Crystal record: TaVCo (P4/nbm)

TaVCo was modelled from Ta2Co (I4/mcm) by making a 2 + 2 superlattice of Ta and Nb (001) planes, then replacing Nb by V.

How was it computed?
Structure relaxed by r2SCAN in our DFT code. Also run on that structure: the hybrid HSE06 (our DFT code). Relaxed separately: PBEsol (our DFT code) and the machine-learned potential MACE-MPA-0.

Computing times, on virtual CPUs of a shared Intel Xeon server
Method | k-points | One run
r2SCAN (our DFT code) | 5×5×3 | 2.2 min on 1 CPU
r2SCAN (VASP) | 5×5×3 | not given
PBEsol (our DFT code) | 5×5×3 | 1.8 min on 1 CPU
r2SCAN+rVV10 (our DFT code) | 5×5×3 | 70 s on 2 CPUs
HSE06 (our DFT code) | 5×5×3 | 3.2 min on 8 CPUs
MACE-MPA-0 | n/a | under 1 s on 1 CPU
One run is the wall time to compute the 24-atom cell from scratch, at fixed geometry with those k-points, plus any analysis of its bands, orbitals and charges, which differs between methods.

The properties listed below are for a state with no moment on Co. HSE06 tends to make a metal's bands too wide and its moments too large, so a GGA is often nearer to measurement. The density of states is a broadened average over interpolated bands, and can be 20% or more from the value at the Fermi level itself.

What does the calculation predict?
Property | r2SCAN | HSE06 | PBEsol | MACE-MPA-0
Formation energy (eV/atom) | −0.070 | n/a | −0.154 | −0.137
Volume per atom (Å³) | 13.93 | n/a | 13.72 | 14.12
Bulk modulus (GPa) | n/a | n/a | 230 | 195
Density of states within 0.4 eV of E_F (states/eV per atom) | 1.02 | 0.71 | 1.09 | n/a
Shear modulus (GPa) | n/a | n/a | 74 | 53
Debye temperature from elasticity (K) | n/a | n/a | 350 | 299
Highest phonon at Γ (cm⁻¹) | n/a | n/a | 374 | 258

It has no band gap in r2SCAN, and the states at the Fermi level are mainly V d and Co d. It has none in HSE06 either.

What is known of its stability?
At 0 K, PBEsol finds no imaginary vibration at the zone centre.

Where are the atoms?
Tetragonal, P4/nbm (No. 125, origin choice 1), with a = 5.895 Å, c = 9.623 Å
Co 2a (0, 0, 0), 2b (0, 0, 1/2), 4g (0, 0, 0.239)
V 8m (0.345, 0.155, 0.114)
Ta 8m (0.164, 0.336, 0.365)